Tetragonal Mn4FeNi15 from first principles

The starting structure is a calculated one from the Alexandria database (agm006033319).

The DFT code relaxed the cell in PBEsol, with the DFT code's soft PAW datasets, plane waves to 420 eV, Gaussian smearing of 0.1 eV. A copy was also relaxed with the machine-learned potential PET-OMat-S, r2SCAN and the hybrid HSE06.

Computing times, on virtual CPUs of a shared AMD EPYC server
Method | k-points | One run
PBEsol | 9×9×2 | 62 s on 4 CPUs
r2SCAN | 9×9×2 | 86 s on 2 CPUs
HSE06 | 9×9×2 | 95 s on 16 CPUs
HISS | 9×9×2 | 2.1 min on 16 CPUs
PET-OMat-S | n/a | under 1 s on 1 CPU
One run is the wall time to compute the 20-atom cell from scratch, at fixed geometry with those k-points, plus any analysis of its bands, orbitals and charges, which differs between methods.

The formation energy's elemental references include antiferromagnetic fcc Mn. HSE06 tends to make a metal's bands too wide and its moments too large, so a GGA is often nearer to measurement. The density of states is a broadened average over interpolated bands, and can be 20% or more from the value at the Fermi level itself. The spins were started parallel, and another order may lie lower. The k-mesh alone can make changes of about 3% in the density of states, so its trend here is hardly resolved.

The crystal is tetragonal (P4/mmm). Its primitive cell in extended XYZ format, in Å:
20
Lattice="3.5042 0 0 0 3.5042 0 0 0 17.5015" pbc="T T T"
Mn 0 0 3.5
Mn 0 0 14.002
Mn 0 0 7
Mn 0 0 10.501
Fe 0 0 0
Ni 1.752 1.752 0
Ni 0 1.752 8.751
Ni 1.752 0 8.751
Ni 1.752 1.752 3.484
Ni 1.752 1.752 14.018
Ni 1.752 1.752 6.998
Ni 1.752 1.752 10.503
Ni 0 1.752 1.72
Ni 0 1.752 15.781
Ni 1.752 0 1.72
Ni 1.752 0 15.781
Ni 0 1.752 5.247
Ni 0 1.752 12.254
Ni 1.752 0 5.247
Ni 1.752 0 12.254

Property | Method and value
Formation energy (eV/atom) | PBEsol gives −0.088, PET-OMat-S gives −0.120, r2SCAN gives −0.201, HSE06 gives −0.257
Bulk modulus (GPa) | PBEsol gives 210, PET-OMat-S gives 175, r2SCAN gives 194
Density of states within 0.4 eV of E_F (states/eV per atom) | PBEsol gives 1.01, r2SCAN gives 0.56, HSE06 gives 0.27
Shear modulus (GPa) | PBEsol gives 110, PET-OMat-S gives 92, r2SCAN gives 102

At 0 K, PBEsol finds no imaginary vibration at the zone centre.